Relaxed structures: EuCa6

Biaxial strain was applied to EuCa6 in the (0001) plane. Positive strain is tensile. Indices refer to the conventional cell of the ordered crystal (R-3). On the cubic axes of the simpler crystal in which Ca and Eu aren't told apart, (0001) is of the type {111}. The atoms and the rest of the lattice relaxed, so that the only stress is the imposed one.

EuCa6 (R-3), -1.2% biaxial strain in the (0001) plane, spin-polarized, relaxed in PBEsol:
{"group": "R-3", "cell": {"a": 15.937, "c": 3.725}, "sites": [["Ca", "18f", 0.0473, 0.8098, 0.6671], ["Eu", "3a", 0, 0, 0]]}

EuCa6 (R-3), +1.2% biaxial strain in the (0001) plane, spin-polarized, relaxed in PBEsol:
{"group": "R-3", "cell": {"a": 16.324, "c": 3.706}, "sites": [["Ca", "18f", 0.0476, 0.8099, 0.6652], ["Eu", "3a", 0, 0, 0]]}

EuCa6 (R-3), +2.4% biaxial strain in the (0001) plane, spin-polarized, relaxed in PBEsol:
{"group": "R-3", "cell": {"a": 16.518, "c": 3.699}, "sites": [["Ca", "18f", 0.0477, 0.8099, 0.6642], ["Eu", "3a", 0, 0, 0]]}

EuCa6 (R-3), +2.4% biaxial strain in the (0001) plane, other dimensions held, spin-polarized, relaxed in PBEsol:
{"group": "R-3", "cell": {"a": 16.518, "c": 3.715}, "sites": [["Ca", "18f", 0.0477, 0.8099, 0.664], ["Eu", "3a", 0, 0, 0]]}
